Crystal record: CuH4BiO4 (P2/m)

The starting structure is that of H2NiO2 (P-3m1), with Ni replaced by equal parts of Cu and Bi in one ordered arrangement.

VASP relaxed the cell in PBE+D3(BJ), with PBE PAW potentials (H, O, Cu, Bi_d), a 520 eV cutoff, Gaussian smearing of 0.1 eV.

Computing times, on virtual CPUs of a shared server
Method | k-points | One run
PBE+D3(BJ) (VASP) | 8×9×6 | 6.1 min on 1 CPU
r2SCAN (VASP) | 8×9×6 | 4.3 min on 6 CPUs
One run is the wall time to compute the 10-atom cell from scratch, at fixed geometry with those k-points, plus any analysis of its bands, orbitals and charges, which differs between methods.

A machine-learned potential finds that this structure, once disturbed, distorts and gains at least 83 meV per atom. The density of states is a broadened average over interpolated bands, and can be 20% or more from the value at the Fermi level itself. The orbitals' densities at the program's own Fermi level add up to more than the PBE+D3(BJ) density of states. Two such values in three are over 10% too low, and some by half.

The crystal is monoclinic (P2/m). Its primitive cell in extended XYZ format, in Å:
10
Lattice="4.4158 0 -0.0436 0 3.7398 0 -0.0466 0 6.1044" pbc="T T T"
H 1.936 0 4.379
H 2.305 1.87 5.157
H 2.064 1.87 0.904
H 2.434 0 1.682
O 0.957 0 4.281
O 3.281 1.87 5.085
O 1.089 1.87 0.976
O 3.412 0 1.78
Cu 0 0 0
Bi -0.023 1.87 3.052

Method | Formation energy (eV/atom) | Volume per atom (Å³) | Density of states at E_F (states/eV per atom)
PBE+D3(BJ) | −0.829 | 10.08 | 0.13

It has no band gap in PBE+D3(BJ), and the states at the Fermi level are mainly Cu d.